NaTi2V3O8 (Cm)

The starting structure is that of LiCr3Fe2O8 (R3m), with Cr replaced by V, Fe replaced by Ti, and Li replaced by Na.

VASP relaxed the atoms and the lattice in PBE+U, with PBE PAW potentials (O, Na_pv, Ti_pv, V_pv), a 520 eV cutoff, Gaussian smearing of 0.05 eV, U = 3.25 eV on V d and 5×5×5 k-points along the computed cell's own vectors. r2SCAN was run once at that geometry, with no U, from the same starting spins. The spins are collinear and spin–orbit coupling is left out, so no moment has an orbital part. An atom's moment is the part within a sphere round it, so the atoms' moments needn't add up to the cell's. In a test, such moments on V to Ni lay typically 0.2 to 0.4 μB from measured ordered moments. In a test, a search of spin orders like the one below ended with antiparallel spins for three in four known antiferromagnets, and with parallel ones for seven in eight ferromagnets.

Computing times, on virtual CPUs of a shared server
Method | k-points | Work | Runs | Total CPU time
PBE+U (VASP) | 5×5×5 | 1 cell of 14 atoms, relaxed | 16 | 4.6 h
r2SCAN (VASP) | 5×5×5 | 1 cell of 14 atoms, fixed geometry | 1 | 38 min
A total includes any relaxation, mostly from another method's geometry, and further runs for band edges, spin states, other properties or references, whose cells and meshes can differ.

The PBE+U formation energy is against the pure elements, each relaxed by the same method but with no U on V. It includes the fitted corrections of Wang et al. (2021) that the Materials Project uses: −0.687 eV for each O and −1.700 eV for each V. In a test on known compounds, such values lay typically 0.05 eV per atom from measured enthalpies, and over 0.18 in one case of ten. It doesn't show whether the crystal is stable against other compounds.

The crystal is monoclinic (Cm). Its 14-atom cell in POSCAR format:
NaTi2V3O8
1.0
3.0861 1.7818 5.0817
-3.0624 1.72 5.089
-0.0416 -3.5121 5.089
O Na Ti V
8 1 2 3
Direct
0.4028 0.8332 0.3907
0.8229 0.3985 0.3985
0.4028 0.3907 0.8332
0.4052 0.3907 0.3907
0.8766 0.8772 0.8772
0.8676 0.8693 0.3761
0.8676 0.3761 0.8693
0.3788 0.8672 0.8672
0.2466 0.2617 0.2617
0.9979 0.0002 0.0002
0.6058 0.6123 0.6123
0.6243 0.6287 0.1199
0.6243 0.1199 0.6287
0.1268 0.6243 0.6243

Spin moments in μB, in the same order of atoms:
PBE+U: 0.00 −0.01 0.00 −0.02 −0.02 0.00 0.00 −0.02 0.00 0.03 −0.02 2.20 2.20 −2.50
r2SCAN: 0.01 0.00 0.01 0.00 −0.01 0.00 0.00 −0.01 0.00 0.02 −0.02 2.10 2.10 −2.34

Property | Method and value
Net spin moment of the 14-atom cell | PBE+U gives 2.00 μB, r2SCAN gives 2.00 μB
Formation energy | PBE+U gives −2.742 eV/atom
Volume | PBE+U gives 11.76 Å³ per atom

In PBE+U the state given has antiparallel spins that don't cancel, and a gap at the computed k-points. Its spins started with sizes of 3 μB on V. The crystal was first relaxed from a start with parallel spins, and two other patterns of signs were then tried at that geometry. The lower lay 48 meV per atom of V below the first state, so it was relaxed in its turn and is the one given. The first had parallel spins, with a net moment of 8.00 μB for this cell. An order that wasn't tried may lie lower. The relaxation kept the symmetry of the atoms and their starting spins. Any distortions of under 0.02 Å were then averaged out. The crystal started in the space group R3m and ended in Cm. That change may belong to this one state at 0 K, and need not be seen in a sample.